Relaxed structures: Sn2GeSi5

In Sn2GeSi5, one Si atom in 20 (next to 4 Si) was replaced by Al, P or Bi. All runs used one cell of 32 atoms, in which the atoms and the lattice relaxed.

Al substituting for Si (next to 4 Si) in Sn2GeSi5 (R3m), 1 in 20, relaxed in r2SCAN (VASP):
{"group": "R3m", "cell": {"a": 8.144, "c": 40.116}, "sites": [["Al", "3a", 0, 0, 0.3141], ["Ge", "3a", 0, 0, 0.0592], ["Ge", "9b", 0.0009, 0.5005, 0.0596], ["Si", "3a", 0, 0, 0.1192], ["Si", "3a", 0, 0, 0.3748], ["Si", "3a", 0, 0, 0.6312], ["Si", "3a", 0, 0, 0.8741], ["Si", "9b", 0.0005, 0.5002, 0.3736], ["Si", "9b", 0.0013, 0.5007, 0.8751], ["Si", "9b", 0.005, 0.5025, 0.6311], ["Si", "9b", 0.1671, 0.3343, 0.4528], ["Si", "9b", 0.1686, 0.3373, 0.6478], ["Sn", "3a", 0, 0, 0.566], ["Sn", "3a", 0, 0, 0.8104], ["Sn", "9b", 0.0001, 0.5, 0.8106], ["Sn", "9b", 0.0032, 0.5016, 0.5663]]}

Al substituting for Si (next to 4 Si) in Sn2GeSi5 (R3m), 1 in 20, relaxed in PBEsol (VASP):
{"group": "R3m", "cell": {"a": 8.125, "c": 40.029}, "sites": [["Al", "3a", 0, 0, 0.314], ["Ge", "3a", 0, 0, 0.059], ["Ge", "9b", 0.001, 0.5005, 0.0595], ["Si", "3a", 0, 0, 0.1191], ["Si", "3a", 0, 0, 0.3747], ["Si", "3a", 0, 0, 0.6313], ["Si", "3a", 0, 0, 0.8741], ["Si", "9b", 0.0006, 0.5003, 0.3736], ["Si", "9b", 0.0015, 0.5008, 0.8751], ["Si", "9b", 0.005, 0.5025, 0.6312], ["Si", "9b", 0.1671, 0.3342, 0.4527], ["Si", "9b", 0.1685, 0.3371, 0.6477], ["Sn", "3a", 0, 0, 0.5661], ["Sn", "3a", 0, 0, 0.8105], ["Sn", "9b", 0.0001, 0.5001, 0.8107], ["Sn", "9b", 0.0034, 0.5017, 0.5665]]}

P substituting for Si (next to 4 Si) in Sn2GeSi5 (R3m), 1 in 20, relaxed in r2SCAN (VASP):
{"group": "R3m", "cell": {"a": 8.153, "c": 39.683}, "sites": [["Ge", "3a", 0, 0, 0.0597], ["Ge", "9b", 0.0003, 0.5001, 0.0587], ["P", "3a", 0, 0, 0.3144], ["Si", "3a", 0, 0, 0.1199], ["Si", "3a", 0, 0, 0.3727], ["Si", "3a", 0, 0, 0.6313], ["Si", "3a", 0, 0, 0.8753], ["Si", "9b", 0.0018, 0.5009, 0.1193], ["Si", "9b", 0.0039, 0.502, 0.6315], ["Si", "9b", 0.1668, 0.3336, 0.6487], ["Si", "9b", 0.1669, 0.3338, 0.2086], ["Si", "9b", 0.167, 0.3341, 0.7076], ["Sn", "3a", 0, 0, 0.5659], ["Sn", "3a", 0, 0, 0.8096], ["Sn", "9b", 0.1667, 0.3335, 0.1435], ["Sn", "9b", 0.1672, 0.3343, 0.8992]]}

P substituting for Si (next to 4 Si) in Sn2GeSi5 (R3m), 1 in 20, relaxed in PBEsol (VASP):
{"group": "R3m", "cell": {"a": 8.132, "c": 39.581}, "sites": [["Ge", "3a", 0, 0, 0.0595], ["Ge", "9b", 0.0002, 0.5001, 0.0586], ["P", "3a", 0, 0, 0.3142], ["Si", "3a", 0, 0, 0.1199], ["Si", "3a", 0, 0, 0.3727], ["Si", "3a", 0, 0, 0.6314], ["Si", "3a", 0, 0, 0.8754], ["Si", "9b", 0.0003, 0.5001, 0.3152], ["Si", "9b", 0.0018, 0.5009, 0.1192], ["Si", "9b", 0.0028, 0.5014, 0.6316], ["Si", "9b", 0.1669, 0.3339, 0.2086], ["Si", "9b", 0.167, 0.3341, 0.7076], ["Sn", "3a", 0, 0, 0.566], ["Sn", "3a", 0, 0, 0.8096], ["Sn", "9b", 0.1667, 0.3335, 0.1435], ["Sn", "9b", 0.1673, 0.3346, 0.8993]]}

Bi substituting for Si (next to 4 Si) in Sn2GeSi5 (R3m), 1 in 20, relaxed in r2SCAN (VASP):
{"group": "R3m", "cell": {"a": 8.229, "c": 40.036}, "sites": [["Bi", "3a", 0, 0, 0.3121], ["Ge", "3a", 0, 0, 0.0602], ["Ge", "9b", 0.1676, 0.3353, 0.3935], ["Si", "3a", 0, 0, 0.1204], ["Si", "3a", 0, 0, 0.3784], ["Si", "3a", 0, 0, 0.6315], ["Si", "3a", 0, 0, 0.8725], ["Si", "9b", 0.0009, 0.5004, 0.1202], ["Si", "9b", 0.039, 0.5195, 0.6289], ["Si", "9b", 0.1668, 0.3336, 0.649], ["Si", "9b", 0.1671, 0.3341, 0.209], ["Si", "9b", 0.1673, 0.3345, 0.708], ["Sn", "3a", 0, 0, 0.5661], ["Sn", "3a", 0, 0, 0.8087], ["Sn", "9b", 0, 0.5, 0.8105], ["Sn", "9b", 0.006, 0.503, 0.5642]]}

Bi substituting for Si (next to 4 Si) in Sn2GeSi5 (R3m), 1 in 20, relaxed in PBEsol (VASP):
{"group": "R3m", "cell": {"a": 8.208, "c": 39.93}, "sites": [["Bi", "3a", 0, 0, 0.6882], ["Ge", "3a", 0, 0, 0.94], ["Ge", "9b", 0.0017, 0.5009, 0.94], ["Si", "3a", 0, 0, 0.1277], ["Si", "3a", 0, 0, 0.3684], ["Si", "3a", 0, 0, 0.6218], ["Si", "3a", 0, 0, 0.8796], ["Si", "9b", 0.0008, 0.5004, 0.1243], ["Si", "9b", 0.001, 0.5005, 0.6251], ["Si", "9b", 0.1672, 0.3344, 0.0175], ["Si", "9b", 0.1674, 0.3348, 0.2132], ["Si", "9b", 0.1866, 0.3732, 0.7044], ["Sn", "3a", 0, 0, 0.1916], ["Sn", "3a", 0, 0, 0.4337], ["Sn", "9b", 0.1668, 0.3335, 0.5227], ["Sn", "9b", 0.1698, 0.3396, 0.769]]}
